Computed properties of GaAl6N7 (Imm2)

The starting structure is that of AlN (F-43m), with 1/7 of the Al replaced by Ga in one ordered arrangement.

How was it computed?
VASP relaxed the cell in r2SCAN, with PBE PAW potentials (N, Al, Ga_d), a 520 eV cutoff, Gaussian smearing of 0.02 eV. A copy was also relaxed with PBEsol (VASP) and the machine-learned potential MACE-MPA-0.

Computing times, on virtual CPUs of a shared Intel Xeon server
Method | k-points | One run
r2SCAN (VASP) | 8×8×8 | 2.8 min on 4 CPUs
PBEsol (VASP) | 8×8×8 | 2.3 min on 2 CPUs
r2SCAN+SOC (VASP) | 8×8×8 | 6.3 min on 16 CPUs
revTPSS (VASP) | 8×8×8 | 6.2 min on 2 CPUs
DD-RSH-CAM (VASP) | 5×5×5 | 22 min on 16 CPUs
HSE06 (VASP) | 5×5×5 | 19 min on 16 CPUs
MACE-MPA-0 | n/a | under 1 s on 1 CPU
One run is the wall time to compute the 14-atom cell from scratch, at fixed geometry with those k-points, plus any analysis of its bands, orbitals and charges, which differs between methods. One run of DD-RSH-CAM (VASP) leaves out the run for its permittivity.

The hardness isn't simulated, but is estimated as 0.151 times the shear modulus, by Teter's empirical rule. In tests on known covalent crystals, that was typically within 20% of the measured hardness, and at times 50% off. It leaves out the hardening of real samples by alloying, dopants and other defects.

Where are the atoms?
The crystal is orthorhombic (Imm2). Its primitive cell in fractional coordinates:
a, b, c = 3.102, 4.385, 11.187 Å; α, β, γ = 78.7°, 97.97°, 90°
N 0.2147 0.0366 0.4293
N 0.0739 0.1811 0.1477
N 0.9261 0.3288 0.8523
N 0.7853 0.4659 0.5707
N 0.6434 0.6082 0.2867
N 0.5 0.7343 0
N 0.3566 0.8949 0.7133
Al 0.2856 0.7148 0.5712
Al 0.1438 0.856 0.2875
Al 0.8562 0.1436 0.7125
Al 0.7144 0.2859 0.4288
Al 0.5726 0.4272 0.1452
Al 0.4274 0.5724 0.8548
Ga 0 0.0003 0

What is known of its stability?
At 0 K, PBEsol finds no imaginary vibration at the zone centre.

What does the calculation predict?
Property | r2SCAN | PBEsol | MACE-MPA-0
Formation energy (eV/atom) | −1.526 | −1.372 | −1.320
Mean static permittivity | n/a | 8.7 | n/a
Bulk modulus (GPa) | n/a | 200 | 196
Vickers hardness estimate (GPa) | n/a | 17.7 | 17.2